Relaxed structures: PdNiSi

In PdNiSi, every Ni atom was replaced by Ru, Ir or Pt. Each began in the structure of PdNiSi, and the atoms and the lattice relaxed within its symmetry.

PdPtSi (P-62m), held on the lattice of PdNiSi, relaxed in PBE (Quantum ESPRESSO):
{"group": "P-62m", "cell": {"a": 6.154, "c": 3.507}, "sites": [["Pd", "3g", 0, 0.6013, 0.5], ["Pt", "3f", 0, 0.264, 0], ["Si", "1b", 0, 0, 0.5], ["Si", "2c", "1/3", "2/3", 0]]}
